Relaxed structures: SrCa2Ga4

Biaxial strain was applied to SrCa2Ga4 in the (001) plane. Positive strain is tensile. Indices refer to the conventional cell of the ordered crystal (Immm). The atoms and the rest of the lattice relaxed, so that the only stress is the imposed one.

SrCa2Ga4 (Immm), relaxed in r2SCAN (our DFT code) (doubtful: two programs disagree under PBEsol):
{"group": "Immm", "cell": {"a": 4.249, "b": 4.625, "c": 18.614}, "sites": [["Ca", "4j", 0, 0.5, 0.3146], ["Ga", "4i", 0, 0, 0.4326], ["Ga", "4j", 0, 0.5, 0.1406], ["Sr", "2a", 0, 0, 0]]}

SrCa2Ga4 (Immm), relaxed in PBEsol+D3 (GPAW):
{"group": "Immm", "cell": {"a": 4.231, "b": 4.499, "c": 18.5}, "sites": [["Ca", "4j", 0, 0.5, 0.3135], ["Ga", "4i", 0, 0, 0.4324], ["Ga", "4j", 0, 0.5, 0.1422], ["Sr", "2a", 0, 0, 0]]}

SrCa2Ga4 (Immm), relaxed in r2SCAN+D4 (our DFT code):
{"group": "Immm", "cell": {"a": 4.24, "b": 4.598, "c": 18.551}, "sites": [["Ca", "4j", 0, 0.5, 0.3144], ["Ga", "4i", 0, 0, 0.4325], ["Ga", "4j", 0, 0.5, 0.1406], ["Sr", "2a", 0, 0, 0]]}

SrCa2Ga4 (Immm), relaxed in MS-PBEl (VASP):
{"group": "Immm", "cell": {"a": 4.289, "b": 4.676, "c": 18.833}, "sites": [["Ca", "4j", 0, 0.5, 0.3145], ["Ga", "4i", 0, 0, 0.433], ["Ga", "4j", 0, 0.5, 0.1371], ["Sr", "2a", 0, 0, 0]]}

SrCa2Ga4 (Immm), relaxed in HSEsol (our DFT code) (doubtful: differences from other cells or methods may come from unequal k-meshes, smearings or other settings):
{"group": "Immm", "cell": {"a": 4.293, "b": 4.53, "c": 18.536}, "sites": [["Ca", "4j", 0, 0.5, 0.314], ["Ga", "4i", 0, 0, 0.4318], ["Ga", "4j", 0, 0.5, 0.1383], ["Sr", "2a", 0, 0, 0]]}

SrCa2Ga4 (Immm), relaxed in HSE06 (our DFT code) (doubtful: differences from other cells or methods may come from unequal k-meshes, smearings or other settings):
{"group": "Immm", "cell": {"a": 4.338, "b": 4.591, "c": 18.727}, "sites": [["Ca", "4j", 0, 0.5, 0.3141], ["Ga", "4i", 0, 0, 0.4317], ["Ga", "4j", 0, 0.5, 0.1386], ["Sr", "2a", 0, 0, 0]]}

SrCa2Ga4 (Immm), +1.2% biaxial strain in the (001) plane, relaxed in r2SCAN (our DFT code) (doubtful: two programs disagree under PBEsol):
{"group": "Immm", "cell": {"a": 4.299, "b": 4.68, "c": 18.487}, "sites": [["Ca", "4j", 0, 0.5, 0.3148], ["Ga", "4i", 0, 0, 0.4319], ["Ga", "4j", 0, 0.5, 0.1403], ["Sr", "2a", 0, 0, 0]]}

SrCa2Ga4 (Immm), +1.2% biaxial strain in the (001) plane, relaxed in PBEsol (our DFT code) (doubtful: two programs disagree under PBEsol):
{"group": "Immm", "cell": {"a": 4.276, "b": 4.594, "c": 18.403}, "sites": [["Ca", "4j", 0, 0.5, 0.3144], ["Ga", "4i", 0, 0, 0.4322], ["Ga", "4j", 0, 0.5, 0.141], ["Sr", "2a", 0, 0, 0]]}

SrCa2Ga4 (Immm), +1.2% biaxial strain in the (001) plane, relaxed in r2SCAN+D4 (our DFT code):
{"group": "Immm", "cell": {"a": 4.291, "b": 4.653, "c": 18.41}, "sites": [["Ca", "4j", 0, 0.5, 0.3146], ["Ga", "4i", 0, 0, 0.4317], ["Ga", "4j", 0, 0.5, 0.1403], ["Sr", "2a", 0, 0, 0]]}

SrCa2Ga4 (Immm), +1.2% biaxial strain in the (001) plane, relaxed in HSE06 (our DFT code) (doubtful: differences from other cells or methods may come from unequal k-meshes, smearings or other settings):
{"group": "Immm", "cell": {"a": 4.391, "b": 4.646, "c": 18.63}, "sites": [["Ca", "4j", 0, 0.5, 0.3142], ["Ga", "4i", 0, 0, 0.4314], ["Ga", "4j", 0, 0.5, 0.1388], ["Sr", "2a", 0, 0, 0]]}

SrCa2Ga4 (Immm), +2.4% biaxial strain in the (001) plane, relaxed in r2SCAN (our DFT code) (doubtful: two programs disagree under PBEsol):
{"group": "Immm", "cell": {"a": 4.35, "b": 4.736, "c": 18.315}, "sites": [["Ca", "4j", 0, 0.5, 0.315], ["Ga", "4i", 0, 0, 0.4307], ["Ga", "4j", 0, 0.5, 0.1396], ["Sr", "2a", 0, 0, 0]]}

SrCa2Ga4 (Immm), +2.4% biaxial strain in the (001) plane, relaxed in PBEsol (our DFT code) (doubtful: two programs disagree under PBEsol):
{"group": "Immm", "cell": {"a": 4.327, "b": 4.648, "c": 18.241}, "sites": [["Ca", "4j", 0, 0.5, 0.3146], ["Ga", "4i", 0, 0, 0.4312], ["Ga", "4j", 0, 0.5, 0.1404], ["Sr", "2a", 0, 0, 0]]}

SrCa2Ga4 (Immm), +2.4% biaxial strain in the (001) plane, relaxed in r2SCAN+D4 (our DFT code):
{"group": "Immm", "cell": {"a": 4.342, "b": 4.708, "c": 18.254}, "sites": [["Ca", "4j", 0, 0.5, 0.3148], ["Ga", "4i", 0, 0, 0.4307], ["Ga", "4j", 0, 0.5, 0.1398], ["Sr", "2a", 0, 0, 0]]}

SrCa2Ga4 (Immm), +2.4% biaxial strain in the (001) plane, relaxed in HSE06 (our DFT code) (doubtful: differences from other cells or methods may come from unequal k-meshes, smearings or other settings):
{"group": "Immm", "cell": {"a": 4.443, "b": 4.701, "c": 18.536}, "sites": [["Ca", "4j", 0, 0.5, 0.3142], ["Ga", "4i", 0, 0, 0.431], ["Ga", "4j", 0, 0.5, 0.1387], ["Sr", "2a", 0, 0, 0]]}

SrCa2Ga4 (Immm), +3.6% biaxial strain in the (001) plane, relaxed in r2SCAN (our DFT code) (doubtful: two programs disagree under PBEsol):
{"group": "Immm", "cell": {"a": 4.401, "b": 4.791, "c": 18.185}, "sites": [["Ca", "4j", 0, 0.5, 0.3151], ["Ga", "4i", 0, 0, 0.4299], ["Ga", "4j", 0, 0.5, 0.1394], ["Sr", "2a", 0, 0, 0]]}

SrCa2Ga4 (Immm), +3.6% biaxial strain in the (001) plane, relaxed in PBEsol (our DFT code) (doubtful: two programs disagree under PBEsol):
{"group": "Immm", "cell": {"a": 4.378, "b": 4.703, "c": 18.095}, "sites": [["Ca", "4j", 0, 0.5, 0.3148], ["Ga", "4i", 0, 0, 0.4303], ["Ga", "4j", 0, 0.5, 0.14], ["Sr", "2a", 0, 0, 0]]}

SrCa2Ga4 (Immm), +3.6% biaxial strain in the (001) plane, relaxed in PBEsol+D3 (GPAW):
{"group": "Immm", "cell": {"a": 4.385, "b": 4.659, "c": 18.055}, "sites": [["Ca", "4j", 0, 0.5, 0.3142], ["Ga", "4i", 0, 0, 0.4301], ["Ga", "4j", 0, 0.5, 0.141], ["Sr", "2a", 0, 0, 0]]}

SrCa2Ga4 (Immm), +3.6% biaxial strain in the (001) plane, relaxed in r2SCAN+D4 (our DFT code):
{"group": "Immm", "cell": {"a": 4.393, "b": 4.763, "c": 18.119}, "sites": [["Ca", "4j", 0, 0.5, 0.3149], ["Ga", "4i", 0, 0, 0.4299], ["Ga", "4j", 0, 0.5, 0.1395], ["Sr", "2a", 0, 0, 0]]}

SrCa2Ga4 (Immm), +3.6% biaxial strain in the (001) plane, relaxed in MS-PBEl (VASP):
{"group": "Immm", "cell": {"a": 4.446, "b": 4.838, "c": 18.429}, "sites": [["Ca", "4j", 0, 0.5, 0.3146], ["Ga", "4i", 0, 0, 0.4298], ["Ga", "4j", 0, 0.5, 0.1404], ["Sr", "2a", 0, 0, 0]]}

SrCa2Ga4 (Immm), +3.6% biaxial strain in the (001) plane, relaxed in HSEsol (our DFT code) (doubtful: differences from other cells or methods may come from unequal k-meshes, smearings or other settings):
{"group": "Immm", "cell": {"a": 4.447, "b": 4.694, "c": 18.241}, "sites": [["Ca", "4j", 0, 0.5, 0.3144], ["Ga", "4i", 0, 0, 0.4308], ["Ga", "4j", 0, 0.5, 0.1386], ["Sr", "2a", 0, 0, 0]]}

SrCa2Ga4 (Immm), +3.6% biaxial strain in the (001) plane, relaxed in HSE06 (our DFT code) (doubtful: differences from other cells or methods may come from unequal k-meshes, smearings or other settings):
{"group": "Immm", "cell": {"a": 4.495, "b": 4.756, "c": 18.44}, "sites": [["Ca", "4j", 0, 0.5, 0.3144], ["Ga", "4i", 0, 0, 0.4307], ["Ga", "4j", 0, 0.5, 0.139], ["Sr", "2a", 0, 0, 0]]}

SrCa2Ga4 (Immm), +3.6% biaxial strain in the (001) plane, other dimensions held, relaxed in r2SCAN (our DFT code) (doubtful: two programs disagree under PBEsol):
{"group": "Immm", "cell": {"a": 4.401, "b": 4.791, "c": 18.613}, "sites": [["Ca", "4j", 0, 0.5, 0.3155], ["Ga", "4i", 0, 0, 0.4309], ["Ga", "4j", 0, 0.5, 0.1388], ["Sr", "2a", 0, 0, 0]]}

SrCa2Ga4 (Immm), +3.6% biaxial strain in the (001) plane, other dimensions held, relaxed in PBEsol (our DFT code) (doubtful: two programs disagree under PBEsol):
{"group": "Immm", "cell": {"a": 4.378, "b": 4.703, "c": 18.537}, "sites": [["Ca", "4j", 0, 0.5, 0.3152], ["Ga", "4i", 0, 0, 0.4314], ["Ga", "4j", 0, 0.5, 0.1396], ["Sr", "2a", 0, 0, 0]]}

SrCa2Ga4 (Immm), +3.6% biaxial strain in the (001) plane, other dimensions held, relaxed in HSE06 (our DFT code) (doubtful: differences from other cells or methods may come from unequal k-meshes, smearings or other settings):
{"group": "Immm", "cell": {"a": 4.495, "b": 4.756, "c": 18.726}, "sites": [["Ca", "4j", 0, 0.5, 0.3146], ["Ga", "4i", 0, 0, 0.4311], ["Ga", "4j", 0, 0.5, 0.1383], ["Sr", "2a", 0, 0, 0]]}
